Crystal record: CsNa2SbS4 (I-42m)

This crystal was derived from CsNa2SbSe4 (I-42m) by replacing Se by S.

Structure relaxed by r2SCAN in our DFT code. Also run on that structure: the hybrid HSE06 (VASP). Relaxed separately: PBEsol (our DFT code) and r2SCAN+SOC (our DFT code).

Computing times, on virtual CPUs of a shared Intel Xeon server
Method | k-points | One run
r2SCAN (our DFT code) | 4×4×4 | 59 s on 1 CPU
PBEsol (our DFT code) | 4×4×4 | 36 s on 1 CPU
r2SCAN+SOC (our DFT code) | 4×4×4 | 2.6 min on 1 CPU
HSE06 (VASP) | 3×3×3 | not given
DD-r2SCANH (VASP) | 3×3×3 | not given
HSE06+BSE (VASP) | 5×5×5 | not given
One run is the wall time to compute the 8-atom cell from scratch, at fixed geometry with those k-points, plus any analysis of its bands, orbitals and charges, which differs between methods. One run of DD-r2SCANH (VASP) leaves out the run for its permittivity. The time of a method with +BSE in its name includes its semilocal bands and screening, but not the run whose gap it borrows.

The formation energy's elemental references include the S8 molecule.

The crystal is tetragonal (I-42m). Its primitive cell in POSCAR format:
CsNa2SbS4
1.0
-3.6724 3.6724 4.4636
3.6724 -3.6724 4.4636
3.6724 3.6724 -4.4636
Na S Sb Cs
2 4 1 1
Direct
0.75 0.25 0.5
0.25 0.75 0.5
0.5366 0.5366 0.3715
0.4634 0.8349 0
0.1651 0.1651 0.6285
0.8349 0.4634 0
0.5 0.5 0
0 0 0

Cs has 8 S at 3.53 to 3.68 Å; Na has 4 S at 2.83 Å; Sb has 4 S at 2.34 Å.

Property | r2SCAN | HSE06 | PBEsol | r2SCAN+SOC
Band gap (eV) | 2.81 | 3.58 | 2.31 | 2.80
Formation energy (eV/atom) | −1.026 | n/a | −0.845 | −1.024
Volume per atom (Å³) | 30.10 | n/a | 29.27 | 30.10
Mean static permittivity | 6.7 | n/a | 7.4 | n/a
Bulk modulus (GPa) | n/a | n/a | 21 | n/a
Harmonic-mean electron mass (m_e) | 1.022 | n/a | n/a | 1.022
Harmonic-mean hole mass (m_e) | n/a | n/a | 4.89 | 2.35

In r2SCAN the gap is direct; the valence edge is mainly S p; the conduction edge is mainly S p and Sb s. The hybrid DD-r2SCANH in the program VASP disagrees on the band gap, giving 4.75 eV. Excitons were added by the Bethe-Salpeter equation (HSE06+BSE, in VASP), on r2SCAN bands moved rigidly to the gap of HSE06. In tests, such excitons' binding energies lay 10 to 90% above those of published calculations. The ions are held still. In a polar crystal their screening weakens the real binding, at times severalfold if it is well under 1 eV. HSE06's gap is often 1 to 3 eV too narrow in a wide-gap crystal, and about 1 eV in a thin film, which puts the excitons too low by as much, and an index up to 15% too high. In HSE06+BSE, the lowest direct exciton's binding energy is 1.35 eV and the lowest bright exciton's energy is 2.73 eV. The binding energy counts from the smallest direct gap, and that exciton is dark or weak.

At 0 K, r2SCAN finds no imaginary vibration at the zone centre.